Computed properties of Zn6InBi (R-3m)

Zn6InBi was modelled from Cd6GaBi (R-3m; itself made from Li3Ge by substitution) by replacing Cd by Zn, then replacing Ga by In.

How was it computed?
Structure relaxed by PBE in the program GPAW. Relaxed separately: the machine-learned potential PET-MAD-S 1.6.

Computing times, on virtual CPUs of a shared server
Method | k-points | One run
PBE (GPAW) | 10×10×10 | 14 min on 8 CPUs
PET-MAD-S 1.6 | n/a | under 1 s on 1 CPU
One run is the wall time to compute the 8-atom cell from scratch, at fixed geometry with those k-points, plus any analysis of its bands, orbitals and charges, which differs between methods.

A machine-learned potential finds that this structure, once disturbed, distorts and gains at least 42 meV per atom. The density of states is a broadened average over interpolated bands, and can be 20% or more from the value at the Fermi level itself.

Where are the atoms?
The crystal is trigonal (R-3m). Its primitive cell in POSCAR format:
Zn6InBi
1.0
4.2751 0 0
-2.1375 -3.7023 0
0 2.4682 -10.092
In Zn Bi
1 6 1
Direct
0.5 0 0.5
0.6057 0.2114 0.817
0.8908 0.7816 0.6724
0.2448 0.4896 0.7344
0.1092 0.2184 0.3276
0.3943 0.7886 0.183
0.7552 0.5104 0.2656
0 0 0

What does the calculation predict?
Property | PBE | PET-MAD-S 1.6
Formation energy (eV/atom) | 0.121 | 0.127
Volume per atom (Å³) | 19.97 | 19.22
Density of states at E_F (states/eV per atom) | 0.36 | n/a

It has no band gap in PBE.

What is known of its stability?
At 0 K, PET-MAD-S 1.6 finds it unstable, with imaginary vibration at the zone centre (down to 42i cm⁻¹). In PBE it is unstable against its elements.